Relaxed structures: MnSnN2

Biaxial strain was applied to MnSnN2 in the (010) plane. Positive strain is tensile. Indices refer to the conventional cell of the ordered crystal (C2/m). On the cubic axes of the simpler crystal in which Mn and Sn aren't told apart, (010) is of the type {110}. The atoms and the rest of the lattice relaxed, so that the only stress is the imposed one.

MnSnN2 (C2/m), +0.8% biaxial strain in the (010) plane, spin-polarized, relaxed in PBE (VASP):
{"group": "C2/m", "cell": {"a": 5.587, "b": 3.219, "c": 5.659, "beta": 108.88}, "sites": [["Mn", "2d", 0, 0.5, 0.5], ["N", "4i", 0.2448, 0.5, 0.2382], ["Sn", "2a", 0, 0, 0]]}

MnSnN2 (C2/m), +1.6% biaxial strain in the (010) plane, spin-polarized, relaxed in PBE (VASP):
{"group": "C2/m", "cell": {"a": 5.632, "b": 3.205, "c": 5.704, "beta": 108.88}, "sites": [["Mn", "2d", 0, 0.5, 0.5], ["N", "4i", 0.2452, 0.5, 0.2373], ["Sn", "2a", 0, 0, 0]]}

MnSnN2 (C2/m), +2.4% biaxial strain in the (010) plane, spin-polarized, relaxed in PBE (VASP):
{"group": "C2/m", "cell": {"a": 5.676, "b": 3.192, "c": 5.748, "beta": 108.88}, "sites": [["Mn", "2d", 0, 0.5, 0.5], ["N", "4i", 0.2456, 0.5, 0.2364], ["Sn", "2a", 0, 0, 0]]}

MnSnN2 (C2/m), +2.4% biaxial strain in the (010) plane, other dimensions held, spin-polarized, relaxed in PBE (VASP):
{"group": "C2/m", "cell": {"a": 5.676, "b": 3.234, "c": 5.748, "beta": 108.88}, "sites": [["Mn", "2d", 0, 0.5, 0.5], ["N", "4i", 0.2444, 0.5, 0.2359], ["Sn", "2a", 0, 0, 0]]}
